Relaxed structures: NbB

Biaxial strain was applied to NbB in the (010) plane. Positive strain is tensile. The atoms and the rest of the lattice relaxed, so that the only stress is the imposed one.

NbB (Cmcm), relaxed in optB86b-vdW (VASP):
{"group": "Cmcm", "cell": {"a": 3.307, "b": 8.756, "c": 3.172}, "sites": [["B", "4c", 0, 0.4415, 0.75], ["Nb", "4c", 0, 0.1458, 0.75]]}

NbB (Cmcm), +1.5% biaxial strain in the (010) plane, relaxed in r2SCAN (our DFT code):
{"group": "Cmcm", "cell": {"a": 3.348, "b": 8.687, "c": 3.214}, "sites": [["B", "4c", 0, 0.4407, 0.75], ["Nb", "4c", 0, 0.1451, 0.75]]}

NbB (Cmcm), +1.5% biaxial strain in the (010) plane, relaxed in PBEsol (our DFT code):
{"group": "Cmcm", "cell": {"a": 3.327, "b": 8.631, "c": 3.2}, "sites": [["B", "4c", 0, 0.4404, 0.75], ["Nb", "4c", 0, 0.1452, 0.75]]}

NbB (Cmcm), +1.5% biaxial strain in the (010) plane, relaxed in optB86b-vdW (VASP):
{"group": "Cmcm", "cell": {"a": 3.357, "b": 8.696, "c": 3.22}, "sites": [["B", "4c", 0, 0.4405, 0.75], ["Nb", "4c", 0, 0.1456, 0.75]]}

NbB (Cmcm), +1.5% biaxial strain in the (010) plane, relaxed in r2SCAN+SOC (our DFT code):
{"group": "Cmcm", "cell": {"a": 3.348, "b": 8.686, "c": 3.214}, "sites": [["B", "4c", 0, 0.4407, 0.75], ["Nb", "4c", 0, 0.1451, 0.75]]}

NbB (Cmcm), +1.5% biaxial strain in the (010) plane, relaxed in OFR2 (VASP):
{"group": "Cmcm", "cell": {"a": 3.335, "b": 8.647, "c": 3.211}, "sites": [["B", "4c", 0, 0.4395, 0.75], ["Nb", "4c", 0, 0.1453, 0.75]]}

NbB (Cmcm), +1.5% biaxial strain in the (010) plane, relaxed in HSE06 (our DFT code):
{"group": "Cmcm", "cell": {"a": 3.332, "b": 8.641, "c": 3.204}, "sites": [["B", "4c", 0, 0.4401, 0.75], ["Nb", "4c", 0, 0.1451, 0.75]]}

NbB (Cmcm), +3% biaxial strain in the (010) plane, relaxed in optB86b-vdW (VASP):
{"group": "Cmcm", "cell": {"a": 3.407, "b": 8.642, "c": 3.267}, "sites": [["B", "4c", 0, 0.4397, 0.75], ["Nb", "4c", 0, 0.1453, 0.75]]}

NbB (Cmcm), +3% biaxial strain in the (010) plane, relaxed in r2SCAN+SOC (our DFT code):
{"group": "Cmcm", "cell": {"a": 3.398, "b": 8.636, "c": 3.262}, "sites": [["B", "4c", 0, 0.4399, 0.75], ["Nb", "4c", 0, 0.1448, 0.75]]}

NbB (Cmcm), +3% biaxial strain in the (010) plane, relaxed in OFR2 (VASP):
{"group": "Cmcm", "cell": {"a": 3.384, "b": 8.597, "c": 3.258}, "sites": [["B", "4c", 0, 0.4387, 0.75], ["Nb", "4c", 0, 0.145, 0.75]]}

NbB (Cmcm), +3% biaxial strain in the (010) plane, relaxed in HSE06 (our DFT code):
{"group": "Cmcm", "cell": {"a": 3.381, "b": 8.592, "c": 3.251}, "sites": [["B", "4c", 0, 0.4393, 0.75], ["Nb", "4c", 0, 0.1448, 0.75]]}

NbB (Cmcm), +4.5% biaxial strain in the (010) plane, relaxed in r2SCAN (our DFT code):
{"group": "Cmcm", "cell": {"a": 3.447, "b": 8.591, "c": 3.309}, "sites": [["B", "4c", 0, 0.4392, 0.75], ["Nb", "4c", 0, 0.1445, 0.75]]}

NbB (Cmcm), +4.5% biaxial strain in the (010) plane, relaxed in PBEsol (our DFT code):
{"group": "Cmcm", "cell": {"a": 3.425, "b": 8.535, "c": 3.294}, "sites": [["B", "4c", 0, 0.439, 0.75], ["Nb", "4c", 0, 0.1446, 0.75]]}

NbB (Cmcm), +4.5% biaxial strain in the (010) plane, relaxed in optB86b-vdW (VASP):
{"group": "Cmcm", "cell": {"a": 3.456, "b": 8.595, "c": 3.315}, "sites": [["B", "4c", 0, 0.439, 0.75], ["Nb", "4c", 0, 0.145, 0.75]]}

NbB (Cmcm), +4.5% biaxial strain in the (010) plane, relaxed in r2SCAN+SOC (our DFT code):
{"group": "Cmcm", "cell": {"a": 3.447, "b": 8.591, "c": 3.309}, "sites": [["B", "4c", 0, 0.4392, 0.75], ["Nb", "4c", 0, 0.1445, 0.75]]}

NbB (Cmcm), +4.5% biaxial strain in the (010) plane, relaxed in OFR2 (VASP):
{"group": "Cmcm", "cell": {"a": 3.433, "b": 8.552, "c": 3.306}, "sites": [["B", "4c", 0, 0.4379, 0.75], ["Nb", "4c", 0, 0.1446, 0.75]]}

NbB (Cmcm), +4.5% biaxial strain in the (010) plane, relaxed in HSE06 (our DFT code):
{"group": "Cmcm", "cell": {"a": 3.43, "b": 8.548, "c": 3.299}, "sites": [["B", "4c", 0, 0.4386, 0.75], ["Nb", "4c", 0, 0.1444, 0.75]]}

NbB (Cmcm), +4.5% biaxial strain in the (010) plane, other dimensions held, relaxed in r2SCAN (our DFT code):
{"group": "Cmcm", "cell": {"a": 3.447, "b": 8.744, "c": 3.309}, "sites": [["B", "4c", 0, 0.4401, 0.75], ["Nb", "4c", 0, 0.1443, 0.75]]}

NbB (Cmcm), +4.5% biaxial strain in the (010) plane, other dimensions held, relaxed in PBEsol (our DFT code):
{"group": "Cmcm", "cell": {"a": 3.425, "b": 8.689, "c": 3.294}, "sites": [["B", "4c", 0, 0.4399, 0.75], ["Nb", "4c", 0, 0.1444, 0.75]]}

NbB (Cmcm), +4.5% biaxial strain in the (010) plane, other dimensions held, relaxed in optB86b-vdW (VASP):
{"group": "Cmcm", "cell": {"a": 3.456, "b": 8.756, "c": 3.315}, "sites": [["B", "4c", 0, 0.4399, 0.75], ["Nb", "4c", 0, 0.1449, 0.75]]}

NbB (Cmcm), +4.5% biaxial strain in the (010) plane, other dimensions held, relaxed in r2SCAN+SOC (our DFT code):
{"group": "Cmcm", "cell": {"a": 3.447, "b": 8.744, "c": 3.309}, "sites": [["B", "4c", 0, 0.4401, 0.75], ["Nb", "4c", 0, 0.1443, 0.75]]}

NbB (Cmcm), +4.5% biaxial strain in the (010) plane, other dimensions held, relaxed in OFR2 (VASP):
{"group": "Cmcm", "cell": {"a": 3.433, "b": 8.702, "c": 3.306}, "sites": [["B", "4c", 0, 0.4387, 0.75], ["Nb", "4c", 0, 0.1445, 0.75]]}

NbB (Cmcm), +4.5% biaxial strain in the (010) plane, other dimensions held, relaxed in HSE06 (our DFT code):
{"group": "Cmcm", "cell": {"a": 3.43, "b": 8.695, "c": 3.299}, "sites": [["B", "4c", 0, 0.4394, 0.75], ["Nb", "4c", 0, 0.1443, 0.75]]}
